Relaxed structures: MgZr12Al3

In MgZr12Al3, one Al atom in 6 (site 2 of 2) was replaced by Ni, In or Pb. All runs used one cell of 32 atoms, in which the atoms and the lattice relaxed.

MgZr12Al3 (P4/mmm), relaxed in r2SCAN:
{"group": "P4/mmm", "cell": {"a": 4.403, "c": 17.586}, "sites": [["Al", "1b", 0, 0, 0.5], ["Al", "2g", 0, 0, 0.2516], ["Mg", "1a", 0, 0, 0], ["Zr", "1c", 0.5, 0.5, 0], ["Zr", "1d", 0.5, 0.5, 0.5], ["Zr", "2h", 0.5, 0.5, 0.2532], ["Zr", "4i", 0, 0.5, 0.1301], ["Zr", "4i", 0, 0.5, 0.3764]]}

MgZr12Al3 (P4/mmm), relaxed in PBEsol:
{"group": "P4/mmm", "cell": {"a": 4.353, "c": 17.384}, "sites": [["Al", "1b", 0, 0, 0.5], ["Al", "2g", 0, 0, 0.2514], ["Mg", "1a", 0, 0, 0], ["Zr", "1c", 0.5, 0.5, 0], ["Zr", "1d", 0.5, 0.5, 0.5], ["Zr", "2h", 0.5, 0.5, 0.253], ["Zr", "4i", 0, 0.5, 0.1297], ["Zr", "4i", 0, 0.5, 0.3763]]}

Ni substituting for Al (site 2 of 2) in MgZr12Al3 (P4/mmm), 1 in 6, relaxed in r2SCAN:
{"group": "I4mm", "cell": {"a": 6.204, "c": 35.14}, "sites": [["Al", "2a", 0, 0, 0.249], ["Al", "2a", 0, 0, 0.374], ["Al", "2a", 0, 0, 0.6262], ["Al", "2a", 0, 0, 0.7488], ["Al", "2a", 0, 0, 0.8743], ["Mg", "2a", 0, 0, 0.0004], ["Mg", "2a", 0, 0, 0.5009], ["Ni", "2a", 0, 0, 0.1253], ["Zr", "4b", 0, 0.5, 0.0012], ["Zr", "4b", 0, 0.5, 0.1265], ["Zr", "4b", 0, 0.5, 0.2492], ["Zr", "4b", 0, 0.5, 0.3734], ["Zr", "8c", 0.2485, 0.2485, 0.0659], ["Zr", "8c", 0.2493, 0.2493, 0.1877], ["Zr", "8c", 0.2495, 0.2495, 0.435], ["Zr", "8c", 0.2498, 0.2498, 0.8116]]}

Ni substituting for Al (site 2 of 2) in MgZr12Al3 (P4/mmm), 1 in 6, relaxed in PBEsol:
{"group": "I4mm", "cell": {"a": 6.132, "c": 34.719}, "sites": [["Al", "2a", 0, 0, 0.2491], ["Al", "2a", 0, 0, 0.3741], ["Al", "2a", 0, 0, 0.6261], ["Al", "2a", 0, 0, 0.7487], ["Al", "2a", 0, 0, 0.8743], ["Mg", "2a", 0, 0, 0.0004], ["Mg", "2a", 0, 0, 0.501], ["Ni", "2a", 0, 0, 0.1257], ["Zr", "4b", 0, 0.5, 0.0012], ["Zr", "4b", 0, 0.5, 0.1263], ["Zr", "4b", 0, 0.5, 0.2491], ["Zr", "4b", 0, 0.5, 0.3735], ["Zr", "8c", 0.2488, 0.2488, 0.1874], ["Zr", "8c", 0.2488, 0.2488, 0.0658], ["Zr", "8c", 0.2494, 0.2494, 0.4353], ["Zr", "8c", 0.2497, 0.2497, 0.8116]]}

In substituting for Al (site 2 of 2) in MgZr12Al3 (P4/mmm), 1 in 6, relaxed in r2SCAN:
{"group": "I4mm", "cell": {"a": 6.246, "c": 35.241}, "sites": [["Al", "2a", 0, 0, 0.2502], ["Al", "2a", 0, 0, 0.3744], ["Al", "2a", 0, 0, 0.6259], ["Al", "2a", 0, 0, 0.7509], ["Al", "2a", 0, 0, 0.874], ["In", "2a", 0, 0, 0.1259], ["Mg", "2a", 0, 0, 0.4989], ["Mg", "2a", 0, 0, 0.9998], ["Zr", "4b", 0, 0.5, 0.1266], ["Zr", "4b", 0, 0.5, 0.2506], ["Zr", "4b", 0, 0.5, 0.3734], ["Zr", "4b", 0, 0.5, 0.4995], ["Zr", "8c", 0.2453, 0.2453, 0.5639], ["Zr", "8c", 0.247, 0.247, 0.6893], ["Zr", "8c", 0.2481, 0.2481, 0.9346], ["Zr", "8c", 0.2487, 0.2487, 0.3121]]}

In substituting for Al (site 2 of 2) in MgZr12Al3 (P4/mmm), 1 in 6, relaxed in PBEsol:
{"group": "I4mm", "cell": {"a": 6.172, "c": 34.836}, "sites": [["Al", "2a", 0, 0, 0.2502], ["Al", "2a", 0, 0, 0.3745], ["Al", "2a", 0, 0, 0.6258], ["Al", "2a", 0, 0, 0.7508], ["Al", "2a", 0, 0, 0.8741], ["In", "2a", 0, 0, 0.1259], ["Mg", "2a", 0, 0, 0.499], ["Mg", "2a", 0, 0, 0.9998], ["Zr", "4b", 0, 0.5, 0.1265], ["Zr", "4b", 0, 0.5, 0.2506], ["Zr", "4b", 0, 0.5, 0.3735], ["Zr", "4b", 0, 0.5, 0.4995], ["Zr", "8c", 0.2463, 0.2463, 0.5638], ["Zr", "8c", 0.2472, 0.2472, 0.6892], ["Zr", "8c", 0.2487, 0.2487, 0.9348], ["Zr", "8c", 0.249, 0.249, 0.3122]]}

Pb substituting for Al (site 2 of 2) in MgZr12Al3 (P4/mmm), 1 in 6, relaxed in r2SCAN:
{"group": "I4mm", "cell": {"a": 6.256, "c": 35.231}, "sites": [["Al", "2a", 0, 0, 0.2506], ["Al", "2a", 0, 0, 0.3745], ["Al", "2a", 0, 0, 0.6259], ["Al", "2a", 0, 0, 0.7511], ["Al", "2a", 0, 0, 0.8739], ["Mg", "2a", 0, 0, 0.4986], ["Mg", "2a", 0, 0, 0.9995], ["Pb", "2a", 0, 0, 0.1259], ["Zr", "4b", 0, 0.5, 0.1266], ["Zr", "4b", 0, 0.5, 0.2508], ["Zr", "4b", 0, 0.5, 0.3734], ["Zr", "4b", 0, 0.5, 0.4993], ["Zr", "8c", 0.2446, 0.2446, 0.5636], ["Zr", "8c", 0.2462, 0.2462, 0.6896], ["Zr", "8c", 0.2477, 0.2477, 0.9345], ["Zr", "8c", 0.2482, 0.2482, 0.3122]]}

Pb substituting for Al (site 2 of 2) in MgZr12Al3 (P4/mmm), 1 in 6, relaxed in PBEsol:
{"group": "I4mm", "cell": {"a": 6.184, "c": 34.83}, "sites": [["Al", "2a", 0, 0, 0.2507], ["Al", "2a", 0, 0, 0.3746], ["Al", "2a", 0, 0, 0.6257], ["Al", "2a", 0, 0, 0.7511], ["Al", "2a", 0, 0, 0.874], ["Mg", "2a", 0, 0, 0.4987], ["Mg", "2a", 0, 0, 0.9995], ["Pb", "2a", 0, 0, 0.1259], ["Zr", "4b", 0, 0.5, 0.1264], ["Zr", "4b", 0, 0.5, 0.2508], ["Zr", "4b", 0, 0.5, 0.3735], ["Zr", "4b", 0, 0.5, 0.4993], ["Zr", "8c", 0.2453, 0.2453, 0.5634], ["Zr", "8c", 0.2465, 0.2465, 0.6895], ["Zr", "8c", 0.2483, 0.2483, 0.9347], ["Zr", "8c", 0.2486, 0.2486, 0.3123]]}
